Relaxed structures: Mg2RuGa

In Mg2RuGa, every Ga atom was replaced by Al, In or Sn. Each began in the structure of Mg2RuGa, and the atoms and the lattice relaxed within its symmetry.

Mg2RuGa (P63/mmc), relaxed in vdW-DF2 (VASP):
{"group": "P6_3/mmc", "cell": {"a": 4.457, "c": 8.73}, "sites": [["Ga", "2b", 0, 0, 0.25], ["Mg", "4f", "1/3", "2/3", 0.5793], ["Ru", "2c", "1/3", "2/3", 0.25]]}

Mg2RuAl (P63/mmc), relaxed in vdW-DF2 (VASP):
{"group": "P6_3/mmc", "cell": {"a": 4.419, "c": 8.745}, "sites": [["Al", "2b", 0, 0, 0.25], ["Mg", "4f", "1/3", "2/3", 0.5792], ["Ru", "2c", "1/3", "2/3", 0.25]]}

Mg2RuIn (P63/mmc), relaxed in vdW-DF2 (VASP):
{"group": "P6_3/mmc", "cell": {"a": 4.759, "c": 8.501}, "sites": [["In", "2b", 0, 0, 0.25], ["Mg", "4f", "1/3", "2/3", 0.5748], ["Ru", "2c", "1/3", "2/3", 0.25]]}

Mg2RuSn (P63/mmc), relaxed in vdW-DF2 (VASP):
{"group": "P6_3/mmc", "cell": {"a": 4.679, "c": 8.771}, "sites": [["Mg", "4f", "1/3", "2/3", 0.5737], ["Ru", "2c", "1/3", "2/3", 0.25], ["Sn", "2b", 0, 0, 0.25]]}

Mg2RuSn (P63/mmc), held on the lattice of Mg2RuGa, relaxed in r2SCAN (our DFT code):
{"group": "P6_3/mmc", "cell": {"a": 4.322, "c": 8.659}, "sites": [["Mg", "4f", "1/3", "2/3", 0.5754], ["Ru", "2c", "1/3", "2/3", 0.25], ["Sn", "2b", 0, 0, 0.25]]}

Mg2RuSn (P63/mmc), held on the lattice of Mg2RuGa, relaxed in PBEsol (our DFT code):
{"group": "P6_3/mmc", "cell": {"a": 4.317, "c": 8.587}, "sites": [["Mg", "4f", "1/3", "2/3", 0.5748], ["Ru", "2c", "1/3", "2/3", 0.25], ["Sn", "2b", 0, 0, 0.25]]}

Mg2RuSn (P63/mmc), held on the lattice of Mg2RuGa, relaxed in vdW-DF2 (VASP):
{"group": "P6_3/mmc", "cell": {"a": 4.458, "c": 8.731}, "sites": [["Mg", "4f", "1/3", "2/3", 0.5734], ["Ru", "2c", "1/3", "2/3", 0.25], ["Sn", "2b", 0, 0, 0.25]]}
